Relaxed structures: CaPtSiGe2

In CaPtSiGe2, every Pt atom was replaced by Ni, Cu or Ag. Each began in the structure of CaPtSiGe2, and the atoms and the lattice relaxed within its symmetry.

CaPtSiGe2 (I4mm), relaxed in AM05 (SIESTA):
{"group": "I4mm", "cell": {"a": 4.377, "c": 9.876}, "sites": [["Ca", "2a", 0, 0, 0.0025], ["Ge", "4b", 0, 0.5, 0.2591], ["Pt", "2a", 0, 0, 0.6342], ["Si", "2a", 0, 0, 0.3989]]}

CaNiSiGe2 (I4mm), relaxed in AM05 (SIESTA):
{"group": "I4mm", "cell": {"a": 4.216, "c": 9.652}, "sites": [["Ca", "2a", 0, 0, 0.9985], ["Ge", "4b", 0, 0.5, 0.2516], ["Ni", "2a", 0, 0, 0.6405], ["Si", "2a", 0, 0, 0.4116]]}

CaCuSiGe2 (I4mm), relaxed in PBEsol (our DFT code):
{"group": "I4mm", "cell": {"a": 4.291, "c": 9.747}, "sites": [["Ca", "2a", 0, 0, 0.0041], ["Cu", "2a", 0, 0, 0.6346], ["Ge", "4b", 0, 0.5, 0.2573], ["Si", "2a", 0, 0, 0.4005]]}

CaCuSiGe2 (I4mm), relaxed in AM05 (SIESTA):
{"group": "I4mm", "cell": {"a": 4.302, "c": 9.773}, "sites": [["Ca", "2a", 0, 0, 0.0048], ["Cu", "2a", 0, 0, 0.6332], ["Ge", "4b", 0, 0.5, 0.258], ["Si", "2a", 0, 0, 0.3997]]}

CaAgSiGe2 (I4mm), relaxed in PBEsol (our DFT code):
{"group": "I4mm", "cell": {"a": 4.361, "c": 10.39}, "sites": [["Ag", "2a", 0, 0, 0.6244], ["Ca", "2a", 0, 0, 0.007], ["Ge", "4b", 0, 0.5, 0.2653], ["Si", "2a", 0, 0, 0.3918]]}

CaAgSiGe2 (I4mm), relaxed in AM05 (SIESTA):
{"group": "I4mm", "cell": {"a": 4.367, "c": 10.487}, "sites": [["Ag", "2a", 0, 0, 0.6226], ["Ca", "2a", 0, 0, 0.0075], ["Ge", "4b", 0, 0.5, 0.266], ["Si", "2a", 0, 0, 0.3916]]}

CaNiSiGe2 (I4mm), held on the lattice of CaPtSiGe2, relaxed in r2SCAN (our DFT code):
{"group": "I4mm", "cell": {"a": 4.378, "c": 9.912}, "sites": [["Ca", "2a", 0, 0, 0.9966], ["Ge", "4b", 0, 0.5, 0.251], ["Ni", "2a", 0, 0, 0.6427], ["Si", "2a", 0, 0, 0.4124]]}

CaNiSiGe2 (I4mm), held on the lattice of CaPtSiGe2, relaxed in PBEsol (our DFT code):
{"group": "I4mm", "cell": {"a": 4.358, "c": 9.879}, "sites": [["Ca", "2a", 0, 0, 0.9963], ["Ge", "4b", 0, 0.5, 0.2508], ["Ni", "2a", 0, 0, 0.643], ["Si", "2a", 0, 0, 0.4129]]}

CaNiSiGe2 (I4mm), held on the lattice of CaPtSiGe2, relaxed in AM05 (SIESTA):
{"group": "I4mm", "cell": {"a": 4.377, "c": 9.875}, "sites": [["Ca", "2a", 0, 0, 0.9969], ["Ge", "4b", 0, 0.5, 0.2509], ["Ni", "2a", 0, 0, 0.6429], ["Si", "2a", 0, 0, 0.4122]]}
